Relaxed structures: Zn2SnSiN4

In Zn2SnSiN4, every Zn atom was replaced by Mg or Cd. Each began in the structure of Zn2SnSiN4, and the atoms and the lattice relaxed within its symmetry.

Zn2SnSiN4 (I-4), relaxed in PBEsol (our DFT code):
{"group": "I-4", "cell": {"a": 4.576, "c": 8.944}, "sites": [["N", "8g", 0.22, 0.2737, 0.1374], ["Si", "2c", 0, 0.5, 0.25], ["Sn", "2b", 0, 0, 0.5], ["Zn", "2a", 0, 0, 0], ["Zn", "2d", 0, 0.5, 0.75]]}

Zn2SnSiN4 (I-4), relaxed in mBEEF (VASP):
{"group": "I-4", "cell": {"a": 4.615, "c": 8.921}, "sites": [["N", "8g", 0.2189, 0.2782, 0.1377], ["Si", "2c", 0, 0.5, 0.25], ["Sn", "2b", 0, 0, 0.5], ["Zn", "2a", 0, 0, 0], ["Zn", "2d", 0, 0.5, 0.75]]}

Mg2SnSiN4 (I-4), relaxed in mBEEF (VASP):
{"group": "I-4", "cell": {"a": 4.689, "c": 8.821}, "sites": [["Mg", "2a", 0, 0, 0], ["Mg", "2d", 0, 0.5, 0.75], ["N", "8g", 0.2188, 0.7191, 0.3621], ["Si", "2c", 0, 0.5, 0.25], ["Sn", "2b", 0, 0, 0.5]]}

Cd2SnSiN4 (I-4), relaxed in r2SCAN (our DFT code):
{"group": "I-4", "cell": {"a": 4.936, "c": 8.917}, "sites": [["Cd", "2a", 0, 0, 0], ["Cd", "2d", 0, 0.5, 0.75], ["N", "8g", 0.188, 0.7228, 0.3626], ["Si", "2c", 0, 0.5, 0.25], ["Sn", "2b", 0, 0, 0.5]]}

Cd2SnSiN4 (I-4), relaxed in mBEEF (VASP):
{"group": "I-4", "cell": {"a": 4.947, "c": 8.958}, "sites": [["Cd", "2a", 0, 0, 0], ["Cd", "2d", 0, 0.5, 0.75], ["N", "8g", 0.1868, 0.722, 0.3623], ["Si", "2c", 0, 0.5, 0.25], ["Sn", "2b", 0, 0, 0.5]]}

Cd2SnSiN4 (I-4), relaxed in LDA (CP2K):
{"group": "I-4", "cell": {"a": 4.87, "c": 8.862}, "sites": [["Cd", "2a", 0, 0, 0], ["Cd", "2d", 0, 0.5, 0.75], ["N", "8g", 0.1885, 0.7245, 0.3634], ["Si", "2c", 0, 0.5, 0.25], ["Sn", "2b", 0, 0, 0.5]]}

Cd2SnSiN4 (I-4), held on the lattice of Zn2SnSiN4, relaxed in PBEsol (our DFT code):
{"group": "I-4", "cell": {"a": 4.576, "c": 8.944}, "sites": [["Cd", "2a", 0, 0, 0], ["Cd", "2d", 0, 0.5, 0.75], ["N", "8g", 0.197, 0.7236, 0.3625], ["Si", "2c", 0, 0.5, 0.25], ["Sn", "2b", 0, 0, 0.5]]}

Cd2SnSiN4 (I-4), held on the lattice of Zn2SnSiN4, relaxed in r2SCAN (our DFT code):
{"group": "I-4", "cell": {"a": 4.589, "c": 8.936}, "sites": [["Cd", "2a", 0, 0, 0], ["Cd", "2d", 0, 0.5, 0.75], ["N", "8g", 0.194, 0.7235, 0.3624], ["Si", "2c", 0, 0.5, 0.25], ["Sn", "2b", 0, 0, 0.5]]}

Cd2SnSiN4 (I-4), held on the lattice of Zn2SnSiN4, relaxed in mBEEF (VASP):
{"group": "I-4", "cell": {"a": 4.615, "c": 8.92}, "sites": [["Cd", "2a", 0, 0, 0], ["Cd", "2d", 0, 0.5, 0.75], ["N", "8g", 0.1928, 0.723, 0.3622], ["Si", "2c", 0, 0.5, 0.25], ["Sn", "2b", 0, 0, 0.5]]}

Cd2SnSiN4 (I-4), held on the lattice of Zn2SnSiN4, relaxed in LDA (CP2K):
{"group": "I-4", "cell": {"a": 4.536, "c": 8.857}, "sites": [["Cd", "2a", 0, 0, 0], ["Cd", "2d", 0, 0.5, 0.75], ["N", "8g", 0.1929, 0.7254, 0.3634], ["Si", "2c", 0, 0.5, 0.25], ["Sn", "2b", 0, 0, 0.5]]}
